Relaxed structures: LiVN2

In LiVN2, one V atom in 10 was replaced by Ti or Sn. All runs used one cell of 40 atoms, in which the atoms and the lattice relaxed.

LiVN2 (I-42d), relaxed in r2SCAN+D3(BJ):
{"group": "I-42d", "cell": {"a": 4.598, "c": 8.344}, "sites": [["Li", "4a", 0, 0, 0], ["N", "8d", 0.1961, 0.25, 0.625], ["V", "4b", 0, 0, 0.5]]}

Ti substituting for V in LiVN2 (I-42d), 1 in 10, spin-polarized, relaxed in r2SCAN:
{"group": "I-4", "cell": {"a": 10.377, "c": 8.444}, "sites": [["Li", "2b", 0, 0, 0.5], ["Li", "2c", 0, 0.5, 0.25], ["Li", "8g", 0.0986, 0.7006, 0.0023], ["Li", "8g", 0.0991, 0.1996, 0.7528], ["N", "8g", 0.026, 0.8622, 0.1251], ["N", "8g", 0.0382, 0.3267, 0.3742], ["N", "8g", 0.0656, 0.3674, 0.8834], ["N", "8g", 0.0736, 0.8395, 0.6245], ["N", "8g", 0.2292, 0.2598, 0.1286], ["Ti", "2d", 0, 0.5, 0.75], ["V", "2a", 0, 0, 0], ["V", "8g", 0.1004, 0.1996, 0.2508], ["V", "8g", 0.1022, 0.701, 0.4975]]}

Ti substituting for V in LiVN2 (I-42d), 1 in 10, spin-polarized, relaxed in PBEsol (doubtful):
{"group": "I-4", "cell": {"a": 10.342, "c": 8.419}, "sites": [["Li", "2b", 0, 0, 0.5], ["Li", "2c", 0, 0.5, 0.25], ["Li", "8g", 0.0988, 0.7005, 0.002], ["Li", "8g", 0.099, 0.1997, 0.7524], ["N", "8g", 0.0264, 0.862, 0.1252], ["N", "8g", 0.0384, 0.3271, 0.3745], ["N", "8g", 0.0653, 0.3671, 0.883], ["N", "8g", 0.0734, 0.8396, 0.6244], ["N", "8g", 0.2293, 0.2597, 0.1286], ["Ti", "2d", 0, 0.5, 0.75], ["V", "2a", 0, 0, 0], ["V", "8g", 0.1003, 0.1997, 0.2509], ["V", "8g", 0.1021, 0.701, 0.4976]]}

Ti substituting for V in LiVN2 (I-42d), 1 in 10, spin-polarized, relaxed in r2SCAN+D3(BJ):
{"group": "I-4", "cell": {"a": 10.299, "c": 8.409}, "sites": [["Li", "2b", 0, 0, 0.5], ["Li", "2d", 0, 0.5, 0.75], ["Li", "8g", 0.0987, 0.2995, 0.9977], ["Li", "8g", 0.099, 0.8004, 0.2474], ["N", "8g", 0.0274, 0.1384, 0.8748], ["N", "8g", 0.039, 0.672, 0.6257], ["N", "8g", 0.0651, 0.6338, 0.1167], ["N", "8g", 0.0723, 0.1599, 0.3755], ["N", "8g", 0.2305, 0.7409, 0.8715], ["Ti", "2c", 0, 0.5, 0.25], ["V", "2a", 0, 0, 0], ["V", "8g", 0.1004, 0.8004, 0.7492], ["V", "8g", 0.1022, 0.2989, 0.5025]]}

Ti substituting for V in LiVN2 (I-42d), 1 in 10, spin-polarized, relaxed in HSE06:
{"group": "I-4", "cell": {"a": 10.36, "c": 8.401}, "sites": [["Li", "2b", 0, 0, 0.5], ["Li", "2c", 0, 0.5, 0.25], ["Li", "8g", 0.0983, 0.701, 0.0024], ["Li", "8g", 0.0999, 0.1994, 0.7534], ["N", "8g", 0.0247, 0.8626, 0.1247], ["N", "8g", 0.0372, 0.3258, 0.374], ["N", "8g", 0.0661, 0.3683, 0.8839], ["N", "8g", 0.0749, 0.839, 0.6251], ["N", "8g", 0.2279, 0.2604, 0.1287], ["Ti", "2d", 0, 0.5, 0.75], ["V", "2a", 0, 0, 0], ["V", "8g", 0.1003, 0.1995, 0.2507], ["V", "8g", 0.1026, 0.7006, 0.4976]]}

Sn substituting for V in LiVN2 (I-42d), 1 in 10, spin-polarized, relaxed in r2SCAN:
{"group": "I-4", "cell": {"a": 10.388, "c": 8.511}, "sites": [["Li", "2b", 0, 0, 0.5], ["Li", "2d", 0, 0.5, 0.75], ["Li", "8g", 0.0981, 0.8039, 0.2443], ["Li", "8g", 0.0994, 0.2957, 0.9923], ["N", "8g", 0.0224, 0.137, 0.8738], ["N", "8g", 0.0382, 0.6738, 0.6274], ["N", "8g", 0.0658, 0.6425, 0.1061], ["N", "8g", 0.0736, 0.1624, 0.3775], ["N", "8g", 0.2326, 0.741, 0.8676], ["Sn", "2c", 0, 0.5, 0.25], ["V", "2a", 0, 0, 0], ["V", "8g", 0.1025, 0.8007, 0.7476], ["V", "8g", 0.1045, 0.2981, 0.508]]}

Sn substituting for V in LiVN2 (I-42d), 1 in 10, spin-polarized, relaxed in PBEsol:
{"group": "I-4", "cell": {"a": 10.346, "c": 8.498}, "sites": [["Li", "2a", 0, 0, 0], ["Li", "2d", 0, 0.5, 0.75], ["Li", "8g", 0.0975, 0.3043, 0.4944], ["Li", "8g", 0.0999, 0.7955, 0.2421], ["N", "8g", 0.0223, 0.6372, 0.1237], ["N", "8g", 0.0385, 0.1734, 0.8772], ["N", "8g", 0.0654, 0.1435, 0.3557], ["N", "8g", 0.0732, 0.6624, 0.6277], ["N", "8g", 0.2334, 0.2413, 0.1175], ["Sn", "2b", 0, 0, 0.5], ["V", "2c", 0, 0.5, 0.25], ["V", "8g", 0.1029, 0.3007, 0.9973], ["V", "8g", 0.1044, 0.798, 0.7584]]}

Sn substituting for V in LiVN2 (I-42d), 1 in 10, spin-polarized, relaxed in r2SCAN+D3(BJ):
{"group": "I-4", "cell": {"a": 10.306, "c": 8.482}, "sites": [["Li", "2b", 0, 0, 0.5], ["Li", "2d", 0, 0.5, 0.75], ["Li", "8g", 0.0979, 0.8041, 0.2445], ["Li", "8g", 0.0999, 0.2958, 0.9922], ["N", "8g", 0.0237, 0.1376, 0.8737], ["N", "8g", 0.039, 0.6725, 0.6274], ["N", "8g", 0.0652, 0.6438, 0.1061], ["N", "8g", 0.0721, 0.1618, 0.3775], ["N", "8g", 0.2341, 0.7418, 0.8678], ["Sn", "2c", 0, 0.5, 0.25], ["V", "2a", 0, 0, 0], ["V", "8g", 0.1027, 0.8008, 0.7476], ["V", "8g", 0.1044, 0.2981, 0.5081]]}

Sn substituting for V in LiVN2 (I-42d), 1 in 10, spin-polarized, relaxed in HSE06:
{"group": "I-4", "cell": {"a": 10.378, "c": 8.461}, "sites": [["Li", "2b", 0, 0, 0.5], ["Li", "2c", 0, 0.5, 0.25], ["Li", "8g", 0.0988, 0.7049, 0.0082], ["Li", "8g", 0.0991, 0.1959, 0.7564], ["N", "8g", 0.0217, 0.8637, 0.1261], ["N", "8g", 0.0374, 0.3251, 0.3724], ["N", "8g", 0.0666, 0.3587, 0.8942], ["N", "8g", 0.0751, 0.8374, 0.6228], ["N", "8g", 0.2312, 0.2596, 0.1324], ["Sn", "2d", 0, 0.5, 0.75], ["V", "2a", 0, 0, 0], ["V", "8g", 0.1019, 0.1992, 0.2523], ["V", "8g", 0.105, 0.7016, 0.4919]]}
